LaGaH4F2 (I4/mmm)

This crystal was modelled from LuAlF6 (R-3) by replacing 66.7% of the F by H in an ordered pattern, then replacing Al by Ga, then replacing Lu by La.

Method
VASP relaxed the cell in PBEsol, with PBE PAW potentials (H, F, Ga_d, La), a 520 eV cutoff, Gaussian smearing of 0.02 eV, at least 30 steps in each loop of a response to a field. That geometry also served for the hybrid HSE06 (VASP). A copy was also relaxed with the machine-learned potential SevenNet-0.

Computing times, on virtual CPUs of a shared AMD EPYC server
Method | k-points | One run
PBEsol (VASP) | 6×6×6 | 2.8 min on 1 CPU
r2SCAN (VASP) | 6×6×6 | 2 min on 6 CPUs
B3PW91 (VASP) | 3×3×3 | 3.8 min on 2 CPUs
HSE06 (VASP) | 3×3×3 | 6 min on 2 CPUs
HSE06+BSE (VASP) | 6×6×6 | 23 min on 16 CPUs
SevenNet-0 | n/a | under 1 s on 1 CPU
One run is the wall time to compute the 8-atom cell from scratch, at fixed geometry with those k-points, plus any analysis of its bands, orbitals and charges, which differs between methods. Semilocal runs correct the energies, forces and stresses of HSE06 (VASP) for a coarse k-mesh, and a single run's time leaves them out. The time of a method with +BSE in its name includes its semilocal bands and screening, but not the run whose gap it borrows.

A machine-learned potential finds that this structure, once disturbed, distorts and gains at least 92 meV per atom. The HSE06 k-mesh is coarse, which can put its gap about 0.1 eV off.

Properties
Property | Method and value
Band gap (eV) | PBEsol gives 1.61, HSE06 gives 2.74
Formation energy (eV/atom) | PBEsol gives −1.116, SevenNet-0 gives −1.150
Volume per atom (Å³) | PBEsol gives 17.12, SevenNet-0 gives 17.50
Bulk modulus (GPa) | SevenNet-0 gives 23

In PBEsol the gap is indirect; the valence edge is mainly H s; the conduction edge is mainly La d. In GPAW, PBEsol gives a band gap of 1.74 eV.

Stability
At 0 K, PBEsol finds it unstable, with imaginary vibration at the zone centre (down to 274i cm⁻¹).

Structure
The crystal is tetragonal (I4/mmm). Its primitive cell in extended XYZ format, in Å:
8
Lattice="2.8182 1.6271 4.602 -3.0488 1.4939 4.7903 -0.2306 -3.3873 4.7903" pbc="T T T"
H -0.231 -1.505 6.121
H -0.231 1.239 8.061
H -1.419 0.553 6.121
H 0.957 -0.819 8.061
F 1.251 0.722 5.881
F -1.713 -0.989 8.301
Ga -0.231 -0.133 7.091
La 0 0 0